Relaxed structures: ScNbNi2

A uniaxial stress strained ScNbNi2 along [001]. Positive strain is tensile. Indices refer to the conventional cell of the ordered crystal (Pm). The atoms and the rest of the lattice relaxed, so that the only stress is the imposed one.

ScNbNi2 (Pm), -3% uniaxial strain along [001], relaxed in PBE (VASP):
{"group": "Pm", "cell": {"a": 3.07, "b": 4.169, "c": 4.934, "beta": 104.03}, "sites": [["Nb", "1a", 0.8729, 0, 0.2221], ["Ni", "1a", 0.5691, 0, 0.6622], ["Ni", "1b", 0.4336, 0.5, 0.3277], ["Sc", "1b", 0.1244, 0.5, 0.788]]}

ScNbNi2 (Pm), -1.5% uniaxial strain along [001], relaxed in PBE (VASP):
{"group": "Pm", "cell": {"a": 3.062, "b": 4.152, "c": 5.009, "beta": 105.5}, "sites": [["Nb", "1a", 0.8674, 0, 0.2219], ["Ni", "1a", 0.5742, 0, 0.6614], ["Ni", "1b", 0.4248, 0.5, 0.3278], ["Sc", "1b", 0.1335, 0.5, 0.7889]]}

ScNbNi2 (Pm), +1.5% uniaxial strain along [001], relaxed in PBE (VASP):
{"group": "Pm", "cell": {"a": 3.055, "b": 4.129, "c": 5.076, "beta": 105.81}, "sites": [["Nb", "1a", 0.3661, 0, 0.2224], ["Ni", "1a", 0.0757, 0, 0.6606], ["Ni", "1b", 0.9216, 0.5, 0.3278], ["Sc", "1b", 0.6366, 0.5, 0.7892]]}

ScNbNi2 (Pm), +3% uniaxial strain along [001], relaxed in PBE (VASP):
{"group": "Pm", "cell": {"a": 3.062, "b": 4.118, "c": 5.052, "beta": 103.92}, "sites": [["Nb", "1a", 0.3723, 0, 0.2235], ["Ni", "1a", 0.0705, 0, 0.6604], ["Ni", "1b", 0.9303, 0.5, 0.3272], ["Sc", "1b", 0.6269, 0.5, 0.7889]]}

ScNbNi2 (Pm), +3% uniaxial strain along [001], other dimensions held, relaxed in PBE (VASP):
{"group": "Pm", "cell": {"a": 3.06, "b": 4.141, "c": 5.212, "beta": 106.57}, "sites": [["Nb", "1a", 0.364, 0, 0.2255], ["Ni", "1a", 0.0773, 0, 0.657], ["Ni", "1b", 0.9162, 0.5, 0.328], ["Sc", "1b", 0.6425, 0.5, 0.7895]]}
